Relaxed structures: Al2Cu

In Al2Cu, every Cu atom was replaced by Co or Pt. Each began in the structure of Al2Cu, and the atoms and the lattice relaxed within its symmetry.

Al2Cu (I4/mcm), relaxed in r2SCAN+rVV10:
{"group": "I4/mcm", "cell": {"a": 5.982, "c": 4.801}, "sites": [["Al", "8h", 0.1594, 0.3406, 0.5], ["Cu", "4a", 0, 0, 0.25]]}

Al2Cu (I4/mcm), relaxed in HISS:
{"group": "I4/mcm", "cell": {"a": 6.052, "c": 4.789}, "sites": [["Al", "8h", 0.1578, 0.3422, 0.5], ["Cu", "4a", 0, 0, 0.25]]}

Al2Co (P4/mmm), relaxed in HISS:
{"group": "P4/mmm", "cell": {"a": 4.041, "c": 2.607}, "sites": [["Al", "2f", 0, 0.5, 0], ["Co", "1b", 0, 0, 0.5]]}

Al2Pt (I4/mcm), relaxed in r2SCAN+rVV10:
{"group": "I4/mcm", "cell": {"a": 6.031, "c": 5.264}, "sites": [["Al", "8h", 0.1607, 0.3393, 0], ["Pt", "4a", 0, 0, 0.25]]}

Al2Pt (I4/mcm), relaxed in HSE06:
{"group": "I4/mcm", "cell": {"a": 6.037, "c": 5.303}, "sites": [["Al", "8h", 0.1623, 0.3377, 0], ["Pt", "4a", 0, 0, 0.25]]}

Al2Pt (I4/mcm), relaxed in HISS:
{"group": "I4/mcm", "cell": {"a": 6.021, "c": 5.291}, "sites": [["Al", "8h", 0.1636, 0.3364, 0], ["Pt", "4a", 0, 0, 0.25]]}

Al2Pt (I4/mcm), held on the lattice of Al2Cu, relaxed in r2SCAN+rVV10:
{"group": "I4/mcm", "cell": {"a": 5.982, "c": 4.801}, "sites": [["Al", "8h", 0.1549, 0.3451, 0.5], ["Pt", "4a", 0, 0, 0.25]]}

Al2Pt (I4/mcm), held on the lattice of Al2Cu, relaxed in HSE06:
{"group": "I4/mcm", "cell": {"a": 6.071, "c": 4.806}, "sites": [["Al", "8h", 0.156, 0.344, 0.5], ["Pt", "4a", 0, 0, 0.25]]}

Al2Pt (I4/mcm), held on the lattice of Al2Cu, relaxed in HISS:
{"group": "I4/mcm", "cell": {"a": 6.052, "c": 4.787}, "sites": [["Al", "8h", 0.1566, 0.3434, 0.5], ["Pt", "4a", 0, 0, 0.25]]}
